W2Pt2Se7Te (Pm)

W2Pt2Se7Te was built from Sn2Pt2Se7Te (Pm; itself made from PtSe2 by substitution) by replacing Sn by W.

Structure relaxed by PBEsol in the program VASP. Also run on that structure: SCAN (VASP). Relaxed separately: the machine-learned potential PET-OMat-S.

Computing times, on virtual CPUs of a shared server
Method | k-points | One run
PBEsol (VASP) | 6×8×2 | 2.9 min on 4 CPUs
SCAN (VASP) | 6×8×2 | 3.7 min on 16 CPUs
HSE06 (VASP) | 3×5×1 | 8.5 min on 8 CPUs
PET-OMat-S | n/a | under 1 s on 1 CPU
One run is the wall time to compute the 12-atom cell from scratch, at fixed geometry with those k-points, plus any analysis of its bands, orbitals and charges, which differs between methods.

The cell's proportions changed by 24% as it relaxed. A machine-learned potential finds that this structure, once disturbed, distorts and gains at least 46 meV per atom. The density of states is a broadened average over interpolated bands, and can be 20% or more from the value at the Fermi level itself.

data_W2Pt2Se7Te
_symmetry_space_group_name_H-M 'Pm'
_symmetry_Int_Tables_number 6
_cell_length_a 5.982
_cell_length_b 3.482
_cell_length_c 12.417
_cell_angle_alpha 90
_cell_angle_beta 92.68
_cell_angle_gamma 90
loop_
_atom_site_label
_atom_site_fract_x
_atom_site_fract_y
_atom_site_fract_z
Se1 0.2083 0.5 0.0841
Se2 0.7709 0.5 0.417
Se3 0.3442 0 0.3211
Se4 0.7312 0 0.6729
Se5 0.2064 0.5 0.5928
Se6 0.6919 0.5 0.9214
Se7 0.25 0 0.8209
W1 0.046 0.5 0.2781
W2 0.948 0.5 0.7768
Te1 0.7616 0 0.1671
Pt1 0.9821 0 0.9816
Pt2 0.0594 0 0.4662

Formation energy (eV/atom): PBEsol gives −0.233, PET-OMat-S gives −0.224
Volume per atom (Å³): PBEsol gives 21.53, PET-OMat-S gives 25.01
Density of states within 0.4 eV of E_F (states/eV per atom): PBEsol gives 0.46, SCAN gives 0.39

It has no band gap in PBEsol, and the states at the Fermi level are mainly W d and Se p.

At 0 K, PET-OMat-S finds almost no stiffness against one strain.